Relaxed structures: Mn2S3

Biaxial strain was applied to Mn2S3 in the (0001) plane. Positive strain is tensile. The atoms and the rest of the lattice relaxed, so that the only stress is the imposed one.

Mn2S3 (R-3c), -0.5% biaxial strain in the (0001) plane, spin-polarized, relaxed in PBEsol (GPAW):
{"group": "R-3c", "cell": {"a": 5.655, "c": 15.6}, "sites": [["Mn", "12c", 0, 0, 0.1617], ["S", "18e", 0, 0.3259, 0.75]]}

Mn2S3 (R-3c), -1% biaxial strain in the (0001) plane, spin-polarized, relaxed in PBEsol (GPAW):
{"group": "R-3c", "cell": {"a": 5.627, "c": 15.683}, "sites": [["Mn", "12c", 0, 0, 0.1618], ["S", "18e", 0, 0.3263, 0.75]]}

Mn2S3 (R-3c), -1.5% biaxial strain in the (0001) plane, spin-polarized, relaxed in PBEsol (GPAW):
{"group": "R-3c", "cell": {"a": 5.598, "c": 15.763}, "sites": [["Mn", "12c", 0, 0, 0.1618], ["S", "18e", 0, 0.3268, 0.75]]}

Mn2S3 (R-3c), -1.5% biaxial strain in the (0001) plane, other dimensions held, spin-polarized, relaxed in PBEsol (GPAW):
{"group": "R-3c", "cell": {"a": 5.598, "c": 15.523}, "sites": [["Mn", "12c", 0, 0, 0.1621], ["S", "18e", 0, 0.3279, 0.75]]}
